Relaxed structures: Ag3AsO4

In Ag3AsO4, one As atom in 4 was replaced by Si, Ge or Sn. All runs used one cell of 32 atoms, in which the atoms and the lattice relaxed.

Ge substituting for As in Ag3AsO4 (P-43n), 1 in 4, relaxed in PBE (VASP):
{"group": "F23", "cell": {"a": 12.404}, "sites": [["Ag", "48h", 0.0027, 0.1294, 0.7511], ["As", "4a", 0, 0, 0], ["As", "4b", 0, 0, 0.5], ["As", "4c", 0.25, 0.25, 0.25], ["Ge", "4d", 0.25, 0.25, 0.75], ["O", "16e", 0.081, 0.081, 0.581], ["O", "16e", 0.081, 0.081, 0.081], ["O", "16e", 0.1665, 0.1665, 0.8335], ["O", "16e", 0.1688, 0.1688, 0.3312]]}
